Relaxed structures: Sr2HfZrO6

In Sr2HfZrO6, every Sr atom was replaced by Mg, Ca, Ba or Pb. Each began in the structure of Sr2HfZrO6, and the atoms and the lattice relaxed within its symmetry.

Ca2HfZrO6 (I4/m), unstable to distortion according to a learned potential, relaxed in PBEsol (VASP):
{"group": "I4/m", "cell": {"a": 5.611, "c": 8.182}, "sites": [["Ca", "4d", 0, 0.5, 0.25], ["Hf", "2b", 0, 0, 0.5], ["O", "4e", 0, 0, 0.2511], ["O", "8h", 0.1725, 0.3248, 0.5], ["Zr", "2a", 0, 0, 0]]}

Ca2HfZrO6 (I4/m), held on the lattice of Sr2HfZrO6, relaxed in PBEsol (VASP):
{"group": "I4/m", "cell": {"a": 5.726, "c": 8.291}, "sites": [["Ca", "4d", 0, 0.5, 0.25], ["Hf", "2b", 0, 0, 0.5], ["O", "4e", 0, 0, 0.2511], ["O", "8h", 0.1775, 0.3196, 0.5], ["Zr", "2a", 0, 0, 0]]}
